Relaxed structures: Cu2CdSnS4

One point defect at a time was put into Cu2CdSnS4: Cd vacancy; H interstitial. The perfect cell has 32 atoms. Its lattice was held, and the atoms relaxed.

A neutral Cd vacancy in Cu2CdSnS4 (I-42m), 32-atom cell, spin-polarized, relaxed in r2SCAN:
{"group": "I-4m2", "cell": {"a": 7.894, "c": 21.764}, "sites": [["Cd", "2b", 0, 0, 0.5], ["Cd", "2c", 0, 0.5, 0.25], ["Cd", "2d", 0, 0.5, 0.75], ["Cu", "16j", 0.2406, 0.2496, 0.8787], ["S", "8i", 0, 0.2408, 0.1801], ["S", "8i", 0, 0.2432, 0.6784], ["S", "8i", 0, 0.2451, 0.9352], ["S", "8i", 0, 0.2611, 0.4308], ["Sn", "4e", 0, 0, 0.251], ["Sn", "4f", 0, 0.5, 0.5041]]}

A neutral Cd vacancy in Cu2CdSnS4 (I-42m), 32-atom cell, spin-polarized, relaxed in PBE:
{"group": "I-4m2", "cell": {"a": 7.961, "c": 22.03}, "sites": [["Cd", "2b", 0, 0, 0.5], ["Cd", "2c", 0, 0.5, 0.25], ["Cd", "2d", 0, 0.5, 0.75], ["Cu", "16j", 0.2409, 0.25, 0.8785], ["S", "8i", 0, 0.2422, 0.1796], ["S", "8i", 0, 0.2438, 0.6783], ["S", "8i", 0, 0.2457, 0.9343], ["S", "8i", 0, 0.2603, 0.4307], ["Sn", "4e", 0, 0, 0.2506], ["Sn", "4f", 0, 0.5, 0.5043]]}

A neutral H interstitial in Cu2CdSnS4 (I-42m), 32-atom cell, relaxed in r2SCAN:
33
Lattice="5.5822 -5.5822 0 -5.5822 -5.5822 0 -5.5822 0 -10.8821" pbc="T T T"
Sn -8.228 -8.483 -10.863
Sn -2.818 -8.34 -10.85
Cd -5.478 -5.425 -10.725
Cd -5.601 -0.096 -10.746
S -4.202 -7.06 -9.309
S -7.101 -4.108 -9.3
S -4.104 -1.527 -9.346
S -1.405 -4.314 -9.159
Cu -8.426 -5.615 -8.167
Cu -5.582 -2.802 -8.163
Cu -5.6 -8.448 -8.098
Cu -2.827 -5.693 -8.064
S -6.933 -6.923 -7.005
S -4.277 -4.277 -6.97
S -4.213 -9.841 -6.895
S -1.359 -7.014 -6.888
Cd -2.863 -2.743 -5.562
Cd -2.846 -8.371 -5.364
Sn -5.636 -5.592 -5.448
Sn -0.075 -5.554 -5.437
S 1.374 -6.87 -3.952
S -1.395 -4.094 -3.999
S -1.384 -9.834 -3.881
S -4.275 -6.883 -3.897
Cu 0.37 -8.662 -3.13
Cu -2.953 -5.323 -2.863
Cu -0.042 -2.742 -2.697
Cu 2.744 -5.55 -2.619
H -0.788 -7.329 -2.135
S 1.357 -4.113 -1.543
S -1.481 -1.418 -1.491
S -1.616 -6.492 -1.435
S -4.257 -4.112 -1.406

A neutral H interstitial in Cu2CdSnS4 (I-42m), 32-atom cell, relaxed in PBE:
33
Lattice="5.6292 -5.6292 0 -5.6292 -5.6292 0 -5.6292 0 -11.0152" pbc="T T T"
Sn -2.822 -8.411 -10.984
Cd -0.054 -5.661 -10.944
Cd -5.549 -5.522 -10.903
Sn -2.88 -2.896 -10.892
S -4.204 -7.074 -9.423
S -7.115 -4.16 -9.42
S -4.239 -1.409 -9.389
S -1.398 -4.242 -9.34
Cu -5.629 -8.45 -8.21
Cu -8.482 -5.61 -8.233
Cu -2.821 -5.647 -8.219
Cu -5.663 -2.798 -8.232
S -7.015 -6.978 -7.085
S -4.289 -4.26 -7.074
S -4.257 -9.869 -7.001
S -1.407 -7.021 -7.005
Cd -2.839 -2.797 -5.586
Cd -2.84 -8.429 -5.454
Sn -5.647 -5.635 -5.527
Sn -0.045 -5.608 -5.509
S 1.419 -6.941 -3.992
S -1.406 -4.188 -3.998
S -1.382 -9.893 -3.941
S -4.298 -6.985 -3.942
Cu 0.394 -8.739 -3.171
Cu -2.947 -5.468 -2.872
Cu 2.811 -5.601 -2.674
Cu -0.038 -2.795 -2.745
H -0.868 -7.616 -2.073
S 1.374 -4.19 -1.591
S -4.244 -4.173 -1.463
S -1.463 -1.433 -1.535
S -1.672 -6.715 -1.391
